Computed properties of Ta3NbZn12 (P-6m2)

Ta3NbZn12 was built from TaAu3 (P-6m2) by replacing Au by Zn, then replacing 25% of the Ta by Nb in an ordered pattern.

r2SCAN: meta-GGA DFT (our DFT code), gave the structure
HSE06: hybrid DFT (our DFT code), relaxed for itself
PBEsol: plane-wave DFT (our DFT code), relaxed for itself
SevenNet-l3i5: machine-learned potential, relaxed for itself

Computing times, on virtual CPUs of a shared AMD EPYC server
Method | k-points | One run
r2SCAN (our DFT code) | 6×6×4 | 89 s on 1 CPU
r2SCAN (GPAW) | 6×6×4 | not given
PBEsol (our DFT code) | 6×6×4 | 55 s on 1 CPU
r2SCAN+D3(BJ)-ATM+SOC (our DFT code) | 6×6×4 | 1.8 min on 2 CPUs
HSE06 (our DFT code) | 6×6×4 | 59 s on 8 CPUs
SevenNet-l3i5 | n/a | under 1 s on 1 CPU
One run is the wall time to compute the 16-atom cell from scratch, at fixed geometry with those k-points, plus any analysis of its bands, orbitals and charges, which differs between methods.

HSE06 tends to make a metal's bands too wide and its moments too large, so a GGA is often nearer to measurement. The density of states is a broadened average over interpolated bands, and can be 20% or more from the value at the Fermi level itself.

data_Ta3NbZn12
_symmetry_space_group_name_H-M 'P-6m2'
_symmetry_Int_Tables_number 187
_cell_length_a 5.683
_cell_length_b 5.683
_cell_length_c 8.859
_cell_angle_alpha 90
_cell_angle_beta 90
_cell_angle_gamma 120
loop_
_atom_site_label
_atom_site_fract_x
_atom_site_fract_y
_atom_site_fract_z
Nb1 0.6667 0.3333 0
Ta1 0.1667 0.3333 0
Zn1 0.6667 0.3333 0.5
Zn2 0.1669 0.3338 0.5
Zn3 0.3332 0.1666 0.2626
Zn4 0.3333 0.6667 0.2618

At 0 K, PBEsol finds no imaginary vibration at the zone centre. In r2SCAN it is unstable against its elements.

Property | r2SCAN | HSE06 | PBEsol | SevenNet-l3i5
Formation energy (eV/atom) | 0.050 | 0.041 | 0.053 | 0.015
Volume per atom (Å³) | 15.48 | 15.98 | 15.19 | 15.92
Bulk modulus (GPa) | n/a | n/a | 119 | 84
Density of states within 0.4 eV of E_F (states/eV per atom) | 0.50 | 0.43 | 0.53 | n/a

It has no band gap in r2SCAN. It has none in HSE06 either.